Relaxed structures: WSeTe

Biaxial strain was applied to WSeTe in the (0001) plane. Positive strain is tensile. The atoms and the rest of the lattice relaxed, so that the only stress is the imposed one.

WSeTe (P63mc), -1.5% biaxial strain in the (0001) plane, relaxed in PBE+D3(BJ):
{"group": "P6_3mc", "cell": {"a": 3.336, "c": 13.32}, "sites": [["Se", "2b", "1/3", "2/3", 0.6197], ["Te", "2b", "1/3", "2/3", 0.8868], ["W", "2b", "1/3", "2/3", 0.2435]]}

WSeTe (P63mc), -0.75% biaxial strain in the (0001) plane, relaxed in PBE+D3(BJ):
{"group": "P6_3mc", "cell": {"a": 3.362, "c": 13.278}, "sites": [["Se", "2b", "1/3", "2/3", 0.6201], ["Te", "2b", "1/3", "2/3", 0.8864], ["W", "2b", "1/3", "2/3", 0.2435]]}

WSeTe (P63mc), +0.75% biaxial strain in the (0001) plane, relaxed in PBE+D3(BJ):
{"group": "P6_3mc", "cell": {"a": 3.413, "c": 13.196}, "sites": [["Se", "2b", "1/3", "2/3", 0.6208], ["Te", "2b", "1/3", "2/3", 0.8857], ["W", "2b", "1/3", "2/3", 0.2435]]}

WSeTe (P63mc), +1.5% biaxial strain in the (0001) plane, relaxed in PBE+D3(BJ):
{"group": "P6_3mc", "cell": {"a": 3.438, "c": 13.157}, "sites": [["Se", "2b", "1/3", "2/3", 0.6211], ["Te", "2b", "1/3", "2/3", 0.8853], ["W", "2b", "1/3", "2/3", 0.2436]]}

WSeTe (P63mc), +1.5% biaxial strain in the (0001) plane, other dimensions held, relaxed in PBE+D3(BJ):
{"group": "P6_3mc", "cell": {"a": 3.438, "c": 13.237}, "sites": [["Se", "2b", "1/3", "2/3", 0.6218], ["Te", "2b", "1/3", "2/3", 0.8846], ["W", "2b", "1/3", "2/3", 0.2436]]}
